Relaxed structures: TiHfNbC3

One point defect at a time was put into TiHfNbC3: Nb-on-Hf antisite; C interstitial. The perfect cell has 24 atoms. Its lattice was held, and the atoms relaxed.

A neutral Nb-on-Hf antisite in TiHfNbC3 (P3m1), 24-atom cell, relaxed in PBEsol (VASP):
{"group": "P3m1", "cell": {"a": 6.304, "c": 7.695}, "sites": [["C", "1a", 0, 0, 0.505], ["C", "1b", "1/3", "2/3", 0.1732], ["C", "1c", "2/3", "1/3", 0.8226], ["C", "3d", 0.0001, 0.5, 0.505], ["C", "3d", 0.1642, 0.3284, 0.8248], ["C", "3d", 0.33, 0.165, 0.1712], ["Hf", "3d", 0.5002, 0.0004, 0.9957], ["Nb", "1a", 0, 0, 0.9936], ["Nb", "1c", "2/3", "1/3", 0.3395], ["Nb", "3d", 0.1664, 0.3329, 0.3403], ["Ti", "1b", "1/3", "2/3", 0.6645], ["Ti", "3d", 0.3328, 0.1664, 0.6635]]}

A neutral C interstitial in TiHfNbC3 (P3m1), 24-atom cell, relaxed in PBEsol (VASP):
25
Lattice="6.3045 0 0 -3.1522 5.4599 0 0 0 7.6949" pbc="T T T"
Hf 1.576 2.925 0.118
C 4.728 0.884 1.259
C -0.051 3.659 1.291
C 3.203 3.659 1.291
C 1.576 0.915 1.381
Nb -0.015 1.801 2.542
Nb 3.168 1.801 2.542
Nb -1.576 4.517 2.521
Nb 1.576 4.547 2.589
C 1.576 2.692 3.819
C 4.728 2.691 3.848
C 0.05 5.429 3.799
C 3.102 5.429 3.799
Ti 1.576 0.76 4.74
Ti 4.728 0.836 5.003
Ti 0.002 3.633 5.036
Ti 3.15 3.633 5.036
C -1.576 4.404 6.216
C 0.214 1.814 6.275
C 2.938 1.814 6.275
C 1.576 4.567 6.3
C 1.576 1.289 6.572
Hf 0.035 0.004 7.627
Hf 3.117 0.004 7.627
Hf 4.728 2.72 7.632
